CeCuSeTe (R-3m)

This crystal was modelled from LaAgSeTe (R-3m) by replacing Ag by Cu, then replacing La by Ce.

The geometry is from PBEsol (our DFT code, 420 eV cutoff) under symmetry constraints. Single-point runs followed with PBEsol+SOC (VASP) and LDA (VASP).

Computing times, on virtual CPUs of a shared AMD EPYC server
Method | k-points | One run
PBEsol (our DFT code) | 10×10×10 | 1.9 min on 6 CPUs
PBEsol+SOC (VASP) | 10×10×10 | not given
LDA (VASP) | 10×10×10 | not given
HSE06 (our DFT code) | 5×5×5 | 8.7 min on 8 CPUs
One run is the wall time to compute the 8-atom cell from scratch, at fixed geometry with those k-points, plus any analysis of its bands, orbitals and charges, which differs between methods.

The density of states is a broadened average over interpolated bands, and can be 20% or more from the value at the Fermi level itself. The spins were started parallel, and another order may lie lower.

The crystal is trigonal (R-3m). Its primitive cell in fractional coordinates:
a, b, c = 4.578, 4.578, 11.246 Å; α, β, γ = 101.74°, 90°, 60°
Se 0.3018 0.3964 0.0946
Se 0.6982 0.6036 0.9054
Cu 0.211 0.578 0.3671
Cu 0.789 0.422 0.6329
Te 0.1235 0.753 0.6294
Te 0.8765 0.247 0.3706
Ce 0.3955 0.209 0.8135
Ce 0.6045 0.791 0.1865

Method | Formation energy (eV/atom) | Spin moment per atom (μB) | Volume per atom (Å³) | Density of states at E_F (states/eV per atom)
PBEsol | −0.916 | 0.23 | 24.80 | 2.61
PBEsol+SOC | n/a | 0.20 | n/a | 2.34
LDA | n/a | 0.23 | n/a | 2.87

It has no band gap in PBEsol, and the states at the Fermi level are mainly Ce f. Local-orbital PBEsol in the program CP2K has no result, as it didn't converge within the allowed steps. The machine-learned potential MACE-MPA-0 has no result, as it relaxes the crystal to another structure.